Computed properties of Sc2STe2 (Cm)

This crystal was built from Sb2STe2 (Cm; itself made from Sb2Te3 by substitution) by replacing Sb by Sc.

How was it computed?
r2SCAN+D3(BJ): meta-GGA DFT (VASP), gave the structure
rev-vdW-DF2: plane-wave DFT (VASP), relaxed for itself
MACE-MPA-0+D3(BJ): machine-learned potential, relaxed for itself

Computing times, on virtual CPUs of a shared Intel Xeon server
Method | k-points | One run
r2SCAN+D3(BJ) (VASP) | 6×6×3 | 4.7 min on 4 CPUs
rev-vdW-DF2 (VASP) | 6×6×3 | 3.3 min on 8 CPUs
r2SCAN (VASP) | 6×6×3 | 12 min on 2 CPUs
MACE-MPA-0+D3(BJ) | n/a | under 1 s on 1 CPU
One run is the wall time to compute the 10-atom cell from scratch, at fixed geometry with those k-points, plus any analysis of its bands, orbitals and charges, which differs between methods.

An atom moved by 0.9 Å as the cell relaxed, so its bonds may not be those that it was built with. Spin-orbit coupling is left out of the properties listed below, though the crystal holds Te. The formation energy's elemental references include the S8 molecule.

What does the calculation predict?
Method | Band gap (eV) | Formation energy (eV/atom) | Volume per atom (Å³) | Bulk modulus (GPa)
r2SCAN+D3(BJ) | 0.29 | −1.492 | 26.77 | n/a
rev-vdW-DF2 | 0.00 | −1.322 | 26.13 | n/a
MACE-MPA-0+D3(BJ) | n/a | −1.305 | 24.92 | 27

Local-orbital LDA in the program SIESTA has no result, as its relaxation didn't settle in 14 steps.

What is known of its stability?
At 0 K, MACE-MPA-0+D3(BJ) finds no imaginary vibration in a supercell of 40 atoms.

Where are the atoms?
Monoclinic, Cm (No. 8), with a = 14.533 Å, b = 3.739 Å, c = 10.019 Å, β = 100.5°
S 2a (0.5744, 0, 0.2729), 2a (0.6487, 0, 0.9791)
Sc 2a (0.0635, 0, 0.8301), 2a (0.9568, 0, 0.2151), 2a (0.7926, 0, 0.7939), 2a (0.1968, 0, 0.1912)
Te 2a (0.1703, 0, 0.6321), 2a (0.8148, 0, 0.3645), 2a (0.4284, 0, 0.6937), 2a (0.3538, 0, 0.0275)